Relaxed structures: LiBiV4O12

Hydrostatic pressure was applied to LiBiV4O12. The atoms and the lattice relaxed at each pressure.

LiBiV4O12 (P-1), relaxed in PBEsol (VASP):
{"group": "P-1", "cell": {"a": 5.003, "b": 6.894, "c": 7.089, "alpha": 90.79, "beta": 110.54, "gamma": 110.43}, "sites": [["Bi", "1a", 0, 0, 0], ["Li", "1f", 0.5, 0, 0.5], ["O", "2i", 0.0181, 0.5678, 0.8501], ["O", "2i", 0.135, 0.128, 0.34], ["O", "2i", 0.1591, 0.698, 0.5112], ["O", "2i", 0.3482, 0.3127, 0.9858], ["O", "2i", 0.3814, 0.8716, 0.1756], ["O", "2i", 0.476, 0.4426, 0.6545], ["V", "2i", 0.1343, 0.3621, 0.413], ["V", "2i", 0.3569, 0.6312, 0.0996]]}

LiBiV4O12 (P-1), relaxed in LAK (VASP):
{"group": "P-1", "cell": {"a": 5.054, "b": 7.032, "c": 7.141, "alpha": 75.19, "beta": 69.51, "gamma": 68.97}, "sites": [["Bi", "1a", 0, 0, 0], ["Li", "1b", 0, 0, 0.5], ["O", "2i", 0.1665, 0.4304, 0.8507], ["O", "2i", 0.1787, 0.4421, 0.3467], ["O", "2i", 0.206, 0.1278, 0.1769], ["O", "2i", 0.2067, 0.1244, 0.6599], ["O", "2i", 0.3525, 0.7035, 0.4859], ["O", "2i", 0.3646, 0.6895, 0.985], ["V", "2i", 0.2568, 0.3649, 0.1021], ["V", "2i", 0.2796, 0.3551, 0.5893]]}

LiBiV4O12 (P-1), relaxed in LDA+U (SIESTA):
{"group": "P-1", "cell": {"a": 4.944, "b": 6.705, "c": 7.068, "alpha": 92.07, "beta": 109.62, "gamma": 109.72}, "sites": [["Bi", "1a", 0, 0, 0], ["Li", "1f", 0.5, 0, 0.5], ["O", "2i", 0.0205, 0.5765, 0.8526], ["O", "2i", 0.138, 0.1244, 0.3468], ["O", "2i", 0.1612, 0.6915, 0.5021], ["O", "2i", 0.3384, 0.319, 0.9819], ["O", "2i", 0.3929, 0.8763, 0.1814], ["O", "2i", 0.4798, 0.4489, 0.6553], ["V", "2i", 0.1356, 0.3681, 0.4168], ["V", "2i", 0.3548, 0.6244, 0.0999]]}

LiBiV4O12 (P-1), at 2.5 GPa, relaxed in r2SCAN (VASP):
{"group": "P-1", "cell": {"a": 4.979, "b": 6.806, "c": 7.061, "alpha": 90.94, "beta": 110.42, "gamma": 110.43}, "sites": [["Bi", "1a", 0, 0, 0], ["Li", "1f", 0.5, 0, 0.5], ["O", "2i", 0.0201, 0.5726, 0.8507], ["O", "2i", 0.1351, 0.1226, 0.3444], ["O", "2i", 0.1618, 0.6998, 0.5085], ["O", "2i", 0.3446, 0.3133, 0.9844], ["O", "2i", 0.3897, 0.8758, 0.1793], ["O", "2i", 0.4757, 0.4458, 0.6554], ["V", "2i", 0.1323, 0.3596, 0.4146], ["V", "2i", 0.3586, 0.6314, 0.1005]]}

LiBiV4O12 (P-1), at 2.5 GPa, relaxed in PBEsol (VASP):
{"group": "P-1", "cell": {"a": 4.964, "b": 6.784, "c": 7.049, "alpha": 91.1, "beta": 110.33, "gamma": 110.34}, "sites": [["Bi", "1a", 0, 0, 0], ["Li", "1f", 0.5, 0, 0.5], ["O", "2i", 0.0198, 0.5711, 0.8506], ["O", "2i", 0.1331, 0.1231, 0.343], ["O", "2i", 0.1626, 0.6982, 0.508], ["O", "2i", 0.344, 0.3142, 0.985], ["O", "2i", 0.3896, 0.8768, 0.1784], ["O", "2i", 0.476, 0.4452, 0.6551], ["V", "2i", 0.1323, 0.3616, 0.4144], ["V", "2i", 0.3583, 0.631, 0.1002]]}

LiBiV4O12 (P-1), at 2.5 GPa, relaxed in LAK (VASP):
{"group": "P-1", "cell": {"a": 5.015, "b": 6.907, "c": 7.122, "alpha": 74.98, "beta": 69.44, "gamma": 69.19}, "sites": [["Bi", "1a", 0, 0, 0], ["Li", "1b", 0, 0, 0.5], ["O", "2i", 0.1676, 0.4272, 0.8513], ["O", "2i", 0.1788, 0.4445, 0.3461], ["O", "2i", 0.2107, 0.1194, 0.6569], ["O", "2i", 0.2111, 0.1231, 0.1794], ["O", "2i", 0.347, 0.7029, 0.4891], ["O", "2i", 0.361, 0.6874, 0.9848], ["V", "2i", 0.2576, 0.366, 0.1022], ["V", "2i", 0.282, 0.355, 0.5878]]}

LiBiV4O12 (P-1), at 2.5 GPa, relaxed in LDA+U (SIESTA):
{"group": "P-1", "cell": {"a": 4.916, "b": 6.617, "c": 7.036, "alpha": 92.23, "beta": 109.61, "gamma": 109.75}, "sites": [["Bi", "1a", 0, 0, 0], ["Li", "1f", 0.5, 0, 0.5], ["O", "2i", 0.0224, 0.5816, 0.8537], ["O", "2i", 0.1365, 0.1185, 0.3497], ["O", "2i", 0.1627, 0.6933, 0.4992], ["O", "2i", 0.333, 0.3194, 0.9776], ["O", "2i", 0.4015, 0.8822, 0.1842], ["O", "2i", 0.4806, 0.4521, 0.6559], ["V", "2i", 0.1338, 0.3656, 0.4175], ["V", "2i", 0.3562, 0.6255, 0.1012]]}

LiBiV4O12 (P-1), at 5 GPa, relaxed in r2SCAN (VASP):
{"group": "P-1", "cell": {"a": 4.947, "b": 6.717, "c": 7.029, "alpha": 91.21, "beta": 110.3, "gamma": 110.37}, "sites": [["Bi", "1a", 0, 0, 0], ["Li", "1f", 0.5, 0, 0.5], ["O", "2i", 0.0219, 0.5759, 0.8515], ["O", "2i", 0.1335, 0.1185, 0.3468], ["O", "2i", 0.1641, 0.6998, 0.5057], ["O", "2i", 0.3407, 0.3141, 0.9826], ["O", "2i", 0.3967, 0.8806, 0.182], ["O", "2i", 0.4763, 0.4483, 0.6559], ["V", "2i", 0.1307, 0.3591, 0.4156], ["V", "2i", 0.3597, 0.6316, 0.1012]]}

LiBiV4O12 (P-1), at 5 GPa, relaxed in PBEsol (VASP):
{"group": "P-1", "cell": {"a": 4.93, "b": 6.692, "c": 7.013, "alpha": 91.34, "beta": 110.2, "gamma": 110.29}, "sites": [["Bi", "1a", 0, 0, 0], ["Li", "1f", 0.5, 0, 0.5], ["O", "2i", 0.0215, 0.5748, 0.8514], ["O", "2i", 0.1317, 0.1183, 0.3457], ["O", "2i", 0.1651, 0.6987, 0.5051], ["O", "2i", 0.34, 0.3151, 0.9832], ["O", "2i", 0.3973, 0.8821, 0.1811], ["O", "2i", 0.4765, 0.4478, 0.6556], ["V", "2i", 0.1306, 0.3606, 0.4154], ["V", "2i", 0.3594, 0.6314, 0.1011]]}

LiBiV4O12 (P-1), at 5 GPa, relaxed in LAK (VASP):
{"group": "P-1", "cell": {"a": 4.984, "b": 6.796, "c": 7.083, "alpha": 90.85, "beta": 110.38, "gamma": 110.61}, "sites": [["Bi", "1a", 0, 0, 0], ["Li", "1f", 0.5, 0, 0.5], ["O", "2i", 0.0206, 0.5765, 0.8515], ["O", "2i", 0.1324, 0.1152, 0.3466], ["O", "2i", 0.1647, 0.7022, 0.5066], ["O", "2i", 0.3421, 0.3138, 0.9835], ["O", "2i", 0.3964, 0.8809, 0.1817], ["O", "2i", 0.4766, 0.4478, 0.6551], ["V", "2i", 0.1305, 0.355, 0.415], ["V", "2i", 0.3593, 0.6328, 0.1017]]}

LiBiV4O12 (P-1), at 5 GPa, relaxed in LDA+U (SIESTA):
{"group": "P-1", "cell": {"a": 4.891, "b": 6.527, "c": 7.009, "alpha": 92.52, "beta": 109.65, "gamma": 109.76}, "sites": [["Bi", "1a", 0, 0, 0], ["Li", "1f", 0.5, 0, 0.5], ["O", "2i", 0.0248, 0.5884, 0.8556], ["O", "2i", 0.1352, 0.1125, 0.3528], ["O", "2i", 0.1631, 0.6943, 0.4957], ["O", "2i", 0.3251, 0.3196, 0.97], ["O", "2i", 0.4106, 0.8885, 0.1878], ["O", "2i", 0.4823, 0.4566, 0.6566], ["V", "2i", 0.1319, 0.3634, 0.418], ["V", "2i", 0.358, 0.6267, 0.1029]]}

LiBiV4O12 (P-1), at 7.5 GPa, relaxed in r2SCAN (VASP):
{"group": "P-1", "cell": {"a": 4.918, "b": 6.639, "c": 6.999, "alpha": 91.47, "beta": 110.21, "gamma": 110.32}, "sites": [["Bi", "1a", 0, 0, 0], ["Li", "1f", 0.5, 0, 0.5], ["O", "2i", 0.0238, 0.5796, 0.8524], ["O", "2i", 0.1323, 0.1146, 0.349], ["O", "2i", 0.1656, 0.6999, 0.5029], ["O", "2i", 0.3364, 0.3147, 0.9798], ["O", "2i", 0.4034, 0.8853, 0.1847], ["O", "2i", 0.4772, 0.451, 0.6564], ["V", "2i", 0.1295, 0.3584, 0.4165], ["V", "2i", 0.3607, 0.6321, 0.1021]]}

LiBiV4O12 (P-1), at 7.5 GPa, relaxed in PBEsol (VASP):
{"group": "P-1", "cell": {"a": 4.9, "b": 6.61, "c": 6.981, "alpha": 91.59, "beta": 110.11, "gamma": 110.24}, "sites": [["Bi", "1a", 0, 0, 0], ["Li", "1f", 0.5, 0, 0.5], ["O", "2i", 0.0235, 0.579, 0.8524], ["O", "2i", 0.1305, 0.1138, 0.3482], ["O", "2i", 0.1664, 0.699, 0.5021], ["O", "2i", 0.3353, 0.3157, 0.9799], ["O", "2i", 0.4047, 0.8873, 0.1839], ["O", "2i", 0.4776, 0.4508, 0.6561], ["V", "2i", 0.1294, 0.3594, 0.4163], ["V", "2i", 0.3604, 0.6322, 0.1021]]}

LiBiV4O12 (P-1), at 7.5 GPa, relaxed in LAK (VASP):
{"group": "P-1", "cell": {"a": 4.958, "b": 6.721, "c": 7.042, "alpha": 91.04, "beta": 110.24, "gamma": 110.61}, "sites": [["Bi", "1a", 0, 0, 0], ["Li", "1f", 0.5, 0, 0.5], ["O", "2i", 0.0222, 0.5792, 0.8518], ["O", "2i", 0.1306, 0.1119, 0.3489], ["O", "2i", 0.1671, 0.7018, 0.5036], ["O", "2i", 0.3377, 0.315, 0.9819], ["O", "2i", 0.4032, 0.8855, 0.183], ["O", "2i", 0.4773, 0.4499, 0.6559], ["V", "2i", 0.1291, 0.3547, 0.4166], ["V", "2i", 0.3601, 0.6333, 0.1012]]}

LiBiV4O12 (P-1), at 7.5 GPa, relaxed in LDA+U (SIESTA):
{"group": "P-1", "cell": {"a": 4.868, "b": 6.434, "c": 6.989, "alpha": 92.88, "beta": 109.73, "gamma": 109.78}, "sites": [["Bi", "1a", 0, 0, 0], ["Li", "1f", 0.5, 0, 0.5], ["O", "2i", 0.0275, 0.5966, 0.858], ["O", "2i", 0.1342, 0.1064, 0.356], ["O", "2i", 0.1625, 0.6951, 0.4916], ["O", "2i", 0.3144, 0.3201, 0.9592], ["O", "2i", 0.4206, 0.8953, 0.1913], ["O", "2i", 0.4847, 0.4619, 0.6575], ["V", "2i", 0.1299, 0.3611, 0.4184], ["V", "2i", 0.3603, 0.628, 0.1051]]}

LiBiV4O12 (P-1), at 10 GPa, relaxed in r2SCAN (VASP):
{"group": "P-1", "cell": {"a": 4.892, "b": 6.567, "c": 6.971, "alpha": 91.71, "beta": 110.15, "gamma": 110.27}, "sites": [["Bi", "1a", 0, 0, 0], ["Li", "1f", 0.5, 0, 0.5], ["O", "2i", 0.0259, 0.5839, 0.8535], ["O", "2i", 0.1315, 0.1107, 0.3512], ["O", "2i", 0.1664, 0.7, 0.5], ["O", "2i", 0.3313, 0.3152, 0.9758], ["O", "2i", 0.41, 0.89, 0.1872], ["O", "2i", 0.4786, 0.454, 0.6569], ["V", "2i", 0.1284, 0.3574, 0.4172], ["V", "2i", 0.3618, 0.6329, 0.1031]]}

LiBiV4O12 (P-1), at 10 GPa, relaxed in PBEsol (VASP):
{"group": "P-1", "cell": {"a": 4.874, "b": 6.532, "c": 6.954, "alpha": 91.87, "beta": 110.08, "gamma": 110.18}, "sites": [["Bi", "1a", 0, 0, 0], ["Li", "1f", 0.5, 0, 0.5], ["O", "2i", 0.0256, 0.5841, 0.8538], ["O", "2i", 0.1298, 0.1094, 0.3507], ["O", "2i", 0.1668, 0.6993, 0.4988], ["O", "2i", 0.3296, 0.3162, 0.9749], ["O", "2i", 0.4122, 0.8926, 0.1868], ["O", "2i", 0.4792, 0.4544, 0.6568], ["V", "2i", 0.1282, 0.3582, 0.4171], ["V", "2i", 0.3616, 0.6331, 0.1033]]}

LiBiV4O12 (P-1), at 10 GPa, relaxed in LAK (VASP):
{"group": "P-1", "cell": {"a": 4.932, "b": 6.639, "c": 7.021, "alpha": 91.47, "beta": 110.24, "gamma": 110.45}, "sites": [["Bi", "1a", 0, 0, 0], ["Li", "1f", 0.5, 0, 0.5], ["O", "2i", 0.0246, 0.5834, 0.8534], ["O", "2i", 0.1294, 0.1088, 0.351], ["O", "2i", 0.1685, 0.7012, 0.5008], ["O", "2i", 0.3327, 0.3153, 0.9773], ["O", "2i", 0.4094, 0.8898, 0.187], ["O", "2i", 0.4781, 0.4538, 0.6562], ["V", "2i", 0.1268, 0.3549, 0.4167], ["V", "2i", 0.3621, 0.6333, 0.1037]]}

LiBiV4O12 (P-1), at 10 GPa, relaxed in LDA+U (SIESTA):
{"group": "P-1", "cell": {"a": 4.843, "b": 6.341, "c": 6.973, "alpha": 93.29, "beta": 109.78, "gamma": 109.84}, "sites": [["Bi", "1a", 0, 0, 0], ["Li", "1f", 0.5, 0, 0.5], ["O", "2i", 0.0305, 0.6055, 0.8608], ["O", "2i", 0.1337, 0.1007, 0.359], ["O", "2i", 0.1615, 0.6956, 0.4872], ["O", "2i", 0.3021, 0.3211, 0.9471], ["O", "2i", 0.431, 0.9021, 0.1942], ["O", "2i", 0.4873, 0.4677, 0.6583], ["V", "2i", 0.1279, 0.3589, 0.4185], ["V", "2i", 0.3631, 0.6288, 0.1073]]}
